Relaxed structures: BaSi2

In BaSi2, every Ba atom was replaced by Ca or Sr. Each began in the structure of BaSi2, and the atoms and the lattice relaxed within its symmetry.

CaSi2 (P4332), relaxed in r2SCAN (VASP):
{"group": "P4_332", "cell": {"a": 6.356}, "sites": [["Ca", "4a", 0.125, 0.125, 0.125], ["Si", "8c", 0.0727, 0.5727, 0.9273]]}

CaSi2 (P4332), relaxed in PBEsol (VASP):
{"group": "P4_332", "cell": {"a": 6.32}, "sites": [["Ca", "4a", 0.125, 0.125, 0.125], ["Si", "8c", 0.0707, 0.5707, 0.9293]]}

CaSi2 (P4332), relaxed in LDA (Quantum ESPRESSO):
{"group": "P4_332", "cell": {"a": 6.253}, "sites": [["Ca", "4a", 0.125, 0.125, 0.125], ["Si", "8c", 0.0696, 0.5696, 0.9304]]}

CaSi2 (P4332), held on the lattice of BaSi2, relaxed in r2SCAN (VASP):
{"group": "P4_332", "cell": {"a": 6.736}, "sites": [["Ca", "4a", 0.125, 0.125, 0.125], ["Si", "8c", 0.0765, 0.5765, 0.9235]]}

CaSi2 (P4332), held on the lattice of BaSi2, relaxed in PBEsol (VASP):
{"group": "P4_332", "cell": {"a": 6.662}, "sites": [["Ca", "4a", 0.125, 0.125, 0.125], ["Si", "8c", 0.0752, 0.5752, 0.9248]]}

CaSi2 (P4332), held on the lattice of BaSi2, relaxed in LDA (Quantum ESPRESSO):
{"group": "P4_332", "cell": {"a": 6.616}, "sites": [["Ca", "4a", 0.125, 0.125, 0.125], ["Si", "8c", 0.0744, 0.5744, 0.9256]]}
